Crystal record: Sc3Zr (Cmmm)

The starting structure is a calculated one from the Alexandria database (agm003165826).

How was it computed?
The geometry is from r2SCAN (our DFT code, 500 eV cutoff) under symmetry constraints. Values from PBEsol (our DFT code) follow a separate relaxation.

Computing times, on virtual CPUs of a shared AMD EPYC server
Method | k-points | One run
r2SCAN (our DFT code) | 8×8×12 | 46 s on 1 CPU
PBEsol (our DFT code) | 8×8×12 | 22 s on 1 CPU
mTASK (VASP) | 8×8×12 | not given
r2SCAN+rVV10 (VASP) | 8×8×12 | not given
HSE06 (our DFT code) | 7×7×10 | 2.8 min on 4 CPUs
HSEsol (our DFT code) | 7×7×10 | 2.6 min on 4 CPUs
One run is the wall time to compute the 4-atom cell from scratch, at fixed geometry with those k-points, plus any analysis of its bands, orbitals and charges, which differs between methods.

The plasma energy is the unscreened one, from the bands' slopes on the Fermi surface, which was sampled on a fine grid of its own, and not on the k-mesh. It is not the plasmon's energy, which is shifted by transitions between bands. Among metals that have been measured, Drude fits to optical data mostly come within 10% of such values for simple and noble metals. They are up to about 40% lower for transition metals and their compounds, and lower still for strongly correlated ones. The mean over directions is a root mean square. The resistivity is only the part that phonons cause in a perfect, ordered crystal, by the Boltzmann equation with harmonic phonons and no thermal expansion. In tests, half of 74 compounds measured 1.1 to 2 times r2SCAN's value, or 1.2 to 2.1 times PBEsol's, in part from their defects. A quarter measured more, carbides often several times as much, and a few about a third less than was computed. With a mean free path under about 3 nm a real metal's resistivity begins to saturate. That is left out, and may be why PBEsol puts titanium's and vanadium's about 25% high. Vanadium's is 60% high in r2SCAN, which makes its coupling too strong. The mean over directions is the inverse of the mean conductivity, and is near a polycrystal's value.

What does the calculation predict?
Method | Formation energy (eV/atom) | Volume per atom (Å³) | Resistivity from phonons at 300 K (mean over directions), in μΩ cm | Drude plasma energy (mean over directions), in eV
r2SCAN | 0.054 | 24.22 | n/a | 3.29
PBEsol | 0.034 | 22.89 | 62.8 | 3.62

It has no band gap in r2SCAN, and the states at the Fermi level are mainly Sc d and Zr d. It has none in HSE06 or HSEsol either.

What is known of its stability?
At 0 K, r2SCAN finds no imaginary vibration in a supercell of 64 atoms. In r2SCAN it is unstable against its elements.

Where are the atoms?
The crystal is orthorhombic (Cmmm). Its primitive cell in fractional coordinates:
a, b, c = 5.649, 5.649, 3.229 Å; α, β, γ = 90°, 90°, 109.92°
Sc 0 0 0
Sc 0 0.5 0.5
Sc 0.5 0 0.5
Zr 0.5 0.5 0